Relaxed structures: Pd4Cu

In Pd4Cu, a fraction x of the Pd atoms was replaced by Ni. Every composition used one cell of 10 atoms with 8 of these sites, and the atoms and the lattice relaxed.

Pd4Cu (Fmmm), relaxed in PBEsol (our DFT code):
{"group": "Fmmm", "cell": {"a": 3.841, "b": 3.842, "c": 18.893}, "sites": [["Cu", "4a", 0, 0, 0], ["Pd", "8i", 0, 0, 0.1976], ["Pd", "8i", 0, 0, 0.4071]]}

Pd4Cu (Fmmm), relaxed in BEEF-vdW (VASP):
{"group": "Fmmm", "cell": {"a": 3.94, "b": 3.946, "c": 19.435}, "sites": [["Cu", "4a", 0, 0, 0], ["Pd", "8i", 0, 0, 0.1976], ["Pd", "8i", 0, 0, 0.4074]]}

Pd4Cu (Fmmm), relaxed in HSE06 (our DFT code):
{"group": "Fmmm", "cell": {"a": 3.82, "b": 3.827, "c": 19.692}, "sites": [["Cu", "4a", 0, 0, 0], ["Pd", "8i", 0, 0, 0.1974], ["Pd", "8i", 0, 0, 0.4073]]}

NiPd7Cu2 (Amm2), spin-polarized, relaxed in r2SCAN (our DFT code) (doubtful):
{"group": "Amm2", "cell": {"a": 3.869, "b": 3.872, "c": 18.567}, "sites": [["Cu", "2a", 0, 0, 0.0012], ["Cu", "2b", 0.5, 0, 0.5011], ["Ni", "2a", 0, 0, 0.1982], ["Pd", "2a", 0, 0, 0.4067], ["Pd", "2a", 0, 0, 0.5962], ["Pd", "2a", 0, 0, 0.7983], ["Pd", "2b", 0.5, 0, 0.0964], ["Pd", "2b", 0.5, 0, 0.2981], ["Pd", "2b", 0.5, 0, 0.6976], ["Pd", "2b", 0.5, 0, 0.9064]]}

NiPd7Cu2 (Amm2), spin-polarized, relaxed in HSE06 (our DFT code) (doubtful):
{"group": "Amm2", "cell": {"a": 3.903, "b": 3.907, "c": 18.565}, "sites": [["Cu", "2a", 0, 0, 0.0008], ["Cu", "2b", 0.5, 0, 0.5006], ["Ni", "2a", 0, 0, 0.1987], ["Pd", "2a", 0, 0, 0.4066], ["Pd", "2a", 0, 0, 0.5961], ["Pd", "2a", 0, 0, 0.7988], ["Pd", "2b", 0.5, 0, 0.0969], ["Pd", "2b", 0.5, 0, 0.2982], ["Pd", "2b", 0.5, 0, 0.6979], ["Pd", "2b", 0.5, 0, 0.9054]]}

Ni2Pd2Cu (Cmcm), spin-polarized, relaxed in BEEF-vdW (VASP):
{"group": "Cmcm", "cell": {"a": 3.765, "b": 18.984, "c": 3.728}, "sites": [["Cu", "4c", 0, 0.2499, 0.75], ["Ni", "4c", 0, 0.1506, 0.25], ["Ni", "4c", 0, 0.4495, 0.75], ["Pd", "4c", 0, 0.0511, 0.75], ["Pd", "4c", 0, 0.3466, 0.25]]}

Ni3PdCu (Cmcm), spin-polarized, relaxed in r2SCAN (our DFT code):
{"group": "Cmcm", "cell": {"a": 3.581, "b": 17.921, "c": 3.632}, "sites": [["Cu", "4c", 0, 0.2499, 0.75], ["Ni", "4c", 0, 0.0553, 0.75], ["Ni", "4c", 0, 0.154, 0.25], ["Ni", "4c", 0, 0.3462, 0.25], ["Pd", "4c", 0, 0.4456, 0.75]]}

Ni3PdCu (Cmcm), spin-polarized, relaxed in HSE06 (our DFT code) (doubtful):
{"group": "Cmcm", "cell": {"a": 3.691, "b": 17.975, "c": 3.8}, "sites": [["Cu", "4c", 0, 0.2493, 0.75], ["Ni", "4c", 0, 0.0533, 0.75], ["Ni", "4c", 0, 0.1539, 0.25], ["Ni", "4c", 0, 0.3463, 0.25], ["Pd", "4c", 0, 0.446, 0.75]]}

Ni4Cu (I4/mmm), spin-polarized, relaxed in PBEsol (our DFT code):
{"group": "I4/mmm", "cell": {"a": 2.461, "c": 17.419}, "sites": [["Cu", "2a", 0, 0, 0], ["Ni", "4e", 0, 0, 0.2006], ["Ni", "4e", 0, 0, 0.3971]]}

Ni4Cu (I4/mmm), spin-polarized, relaxed in r2SCAN (our DFT code):
{"group": "I4/mmm", "cell": {"a": 2.473, "c": 17.461}, "sites": [["Cu", "2a", 0, 0, 0], ["Ni", "4e", 0, 0, 0.2005], ["Ni", "4e", 0, 0, 0.3972]]}
